Relaxed structures: TiNbCN

In TiNbCN, every Ti atom was replaced by V or Ru. Each began in the structure of TiNbCN, and the atoms and the lattice relaxed within its symmetry.

TiNbCN (R3m), relaxed in LDA (VASP):
{"group": "R3m", "cell": {"a": 3.044, "c": 15.005}, "sites": [["C", "3a", 0, 0, 0.2534], ["N", "3a", 0, 0, 0.7471], ["Nb", "3a", 0, 0, 0.502], ["Ti", "3a", 0, 0, 0.9976]]}

VNbCN (R3m), relaxed in LDA (VASP):
{"group": "R3m", "cell": {"a": 3.015, "c": 14.656}, "sites": [["C", "3a", 0, 0, 0.2569], ["N", "3a", 0, 0, 0.7469], ["Nb", "3a", 0, 0, 0.5037], ["V", "3a", 0, 0, 0.9926]]}

RuNbCN (R3m), unstable to distortion according to a learned potential, relaxed in LDA (VASP):
{"group": "R3m", "cell": {"a": 3.138, "c": 14.532}, "sites": [["C", "3a", 0, 0, 0.2604], ["N", "3a", 0, 0, 0.7572], ["Nb", "3a", 0, 0, 0.5024], ["Ru", "3a", 0, 0, 0.98]]}

RuNbCN (R3m), unstable to distortion according to a learned potential, relaxed in r2SCAN (our DFT code):
{"group": "R3m", "cell": {"a": 3.164, "c": 14.863}, "sites": [["C", "3a", 0, 0, 0.7404], ["N", "3a", 0, 0, 0.2412], ["Nb", "3a", 0, 0, 0.4972], ["Ru", "3a", 0, 0, 0.0213]]}

VNbCN (R3m), held on the lattice of TiNbCN, relaxed in PBEsol (our DFT code):
{"group": "R3m", "cell": {"a": 3.061, "c": 15.098}, "sites": [["C", "3a", 0, 0, 0.7434], ["N", "3a", 0, 0, 0.2517], ["Nb", "3a", 0, 0, 0.4959], ["V", "3a", 0, 0, 0.009]]}

VNbCN (R3m), held on the lattice of TiNbCN, relaxed in LDA (VASP):
{"group": "R3m", "cell": {"a": 3.044, "c": 15.004}, "sites": [["C", "3a", 0, 0, 0.7433], ["N", "3a", 0, 0, 0.252], ["Nb", "3a", 0, 0, 0.4961], ["V", "3a", 0, 0, 0.0087]]}

VNbCN (R3m), held on the lattice of TiNbCN, relaxed in r2SCAN (our DFT code):
{"group": "R3m", "cell": {"a": 3.081, "c": 15.227}, "sites": [["C", "3a", 0, 0, 0.7436], ["N", "3a", 0, 0, 0.2509], ["Nb", "3a", 0, 0, 0.4956], ["V", "3a", 0, 0, 0.0099]]}
